Computed properties of Cu3NiAl6 (Amm2)

This crystal was derived from Ru2Al3 (I4/mmm) by replacing Ru by Ni, then replacing 75% of the Ni by Cu in an ordered pattern.

The geometry is from r2SCAN (our DFT code, 500 eV cutoff) under symmetry constraints. Values from the hybrid HSE06 (our DFT code) and the machine-learned potential MACE-MPA-0 follow a separate relaxation.

Computing times, on virtual CPUs of a shared AMD EPYC server
Method | k-points | One run
r2SCAN (our DFT code) | 8×8×8 | 2.4 min on 1 CPU
r2SCAN (VASP) | 8×8×8 | not given
r2SCAN+rVV10 (VASP) | 8×8×8 | not given
OFR2 (VASP) | 8×8×8 | not given
HSE06 (our DFT code) | 8×8×8 | 98 s on 8 CPUs
HISS (our DFT code) | 8×8×8 | 94 s on 8 CPUs
MACE-MPA-0 | n/a | under 1 s on 1 CPU
One run is the wall time to compute the 10-atom cell from scratch, at fixed geometry with those k-points, plus any analysis of its bands, orbitals and charges, which differs between methods.

The cell's proportions changed by 35% as it relaxed. A machine-learned potential finds that this structure, once disturbed, distorts and gains at least 13 meV per atom. The properties listed below are for a state with no moment on Ni. HSE06 tends to make a metal's bands too wide and its moments too large, so a GGA is often nearer to measurement. The density of states is a broadened average over interpolated bands, and can be 20% or more from the value at the Fermi level itself.

data_Cu3NiAl6
_symmetry_space_group_name_H-M 'Amm2'
_symmetry_Int_Tables_number 38
_cell_length_a 3.886
_cell_length_b 3.888
_cell_length_c 17.812
_cell_angle_alpha 90
_cell_angle_beta 90
_cell_angle_gamma 90
loop_
_atom_site_label
_atom_site_fract_x
_atom_site_fract_y
_atom_site_fract_z
Al1 0 0 0.9965
Al2 0.5 0 0.4967
Al3 0 0 0.1916
Al4 0.5 0 0.6906
Al5 0.5 0 0.3128
Al6 0 0 0.8132
Cu1 0 0 0.4049
Ni1 0.5 0 0.9059
Cu2 0.5 0 0.0936
Cu3 0 0 0.5941

At 0 K, PBEsol in our DFT code finds it unstable against strain.

Property | Method and value
Formation energy (eV/atom) | r2SCAN gives −0.210, HSE06 gives −0.203, MACE-MPA-0 gives −0.214
Volume per atom (Å³) | r2SCAN gives 13.45, HSE06 gives 13.76, MACE-MPA-0 gives 13.78
Density of states within 0.4 eV of E_F (states/eV per atom) | r2SCAN gives 0.36, HSE06 gives 0.32

It has no band gap in r2SCAN. It has none in HSE06 or HISS either. The force field EAM disagrees on the volume per atom, giving 14.89 Å³. RPA@r2SCAN in the program VASP has no result, as it didn't converge within the allowed steps.